Relaxed structures: Ge7Si

Films of Ge7Si were cut with (001) or (110) faces. Hydrogen caps every broken bond. Indices refer to the conventional cell of the ordered crystal (C2/m). On the cubic axes of the simpler crystal in which Si and Ge aren't told apart, (001) is of the type {110} and (110) is of the type {111}. The in-plane lattice was held at the bulk's, and all atoms relaxed.

Ge7Si (C2/m), relaxed in PBEsol (Quantum ESPRESSO):
{"group": "C2/m", "cell": {"a": 11.25, "b": 7.973, "c": 7.982, "beta": 90.0}, "sites": [["Ge", "4i", 0.1873, 0.5, 0.6251], ["Ge", "4i", 0.1891, 0, 0.6291], ["Ge", "4i", 0.1892, 0, 0.121], ["Ge", "8j", 0.0618, 0.2494, 0.6262], ["Ge", "8j", 0.0646, 0.2535, 0.1238], ["Si", "4i", 0.1875, 0.5, 0.1249]]}

The (001) surface of Ge7Si (C2/m), 8.0 Å film, hydrogen-capped, relaxed in PBEsol (Quantum ESPRESSO):
24
Lattice="6.8943 -0.0002 0 -2.2839 6.5051 0 0 0 21.5765" pbc="T T F"
H 1.273 1.495 6.561
H 4.441 1.739 6.604
H 3.621 4.808 6.561
H -0.153 4.995 6.591
Ge 0.568 2.032 7.834
Ge 0.603 4.459 7.836
Ge 2.881 5.296 7.834
Ge 5.17 1.222 7.873
Ge 1.759 1.226 9.804
Si 4.022 2.035 9.802
Ge 4.036 4.439 9.804
Ge -0.545 5.272 9.828
Ge 5.156 1.232 11.748
Ge 0.575 2.065 11.773
Si 0.589 4.469 11.774
Ge 2.852 5.278 11.773
Ge 1.73 1.209 13.742
Ge 4.008 2.045 13.74
Ge 4.043 4.472 13.742
Ge -0.56 5.283 13.704
H 4.764 1.51 14.985
H 0.99 1.696 15.016
H 0.17 4.766 14.972
H 3.338 5.009 15.016

The (110) surface of Ge7Si (C2/m), 13.0 Å film, hydrogen-capped, relaxed in PBEsol (Quantum ESPRESSO):
40
Lattice="7.982 0 0 -0.0002 6.8943 0 0 0 26.7179" pbc="T T F"
H 5.039 1.693 6.565
H 0.946 1.76 6.59
H 2.949 5.15 6.566
H 7.026 5.214 6.589
Ge 5 1.715 8.118
Ge 0.985 1.772 8.143
Ge 2.957 5.16 8.119
Ge 7.017 5.176 8.141
Ge 2.983 0.583 8.885
Si 0.996 4.035 8.908
Ge 4.988 4.029 8.886
Ge 6.992 0.585 8.952
Ge 2.993 0.586 11.325
Si 6.984 0.588 11.341
Ge 0.989 4.037 11.302
Ge 4.997 4.03 11.328
Ge 2.987 2.894 12.139
Ge 6.99 2.853 12.133
Ge 0.968 6.347 12.134
Ge 5.018 6.345 12.132
Ge 2.964 2.876 14.586
Ge 7.014 2.874 14.584
Ge 4.995 6.327 14.579
Ge 0.992 6.368 14.585
Si 0.998 1.739 15.377
Ge 4.989 1.741 15.393
Ge 2.985 5.191 15.39
Ge 6.993 5.184 15.416
Ge 0.99 1.742 17.765
Ge 4.999 1.744 17.833
Ge 2.994 5.193 17.832
Si 6.986 5.186 17.81
Ge 2.982 0.611 18.6
Ge 6.997 0.555 18.575
Ge 0.965 4.045 18.577
Ge 5.024 4.061 18.599
H 7.036 0.567 20.127
H 0.956 4.008 20.129
H 2.943 0.634 20.153
H 5.033 4.071 20.152
